Relaxed structures: CdZn3Te4

In CdZn3Te4, every Zn atom was replaced by Be or Mg. Each began in the structure of CdZn3Te4, and the atoms and the lattice relaxed within its symmetry.

CdZn3Te4 (Cm), relaxed in PBEsol (VASP):
{"group": "Cm", "cell": {"a": 16.198, "b": 4.35, "c": 7.549, "beta": 117.63}, "sites": [["Cd", "2a", 0.2481, 0, 0.9155], ["Te", "2a", 0.0546, 0, 0.7238], ["Te", "2a", 0.0639, 0.5, 0.2281], ["Te", "2a", 0.3126, 0, 0.6332], ["Te", "2a", 0.3208, 0.5, 0.1668], ["Zn", "2a", 0.0041, 0, 0.3369], ["Zn", "2a", 0.2492, 0.5, 0.414], ["Zn", "2a", 0.4966, 0, 0.8316]]}
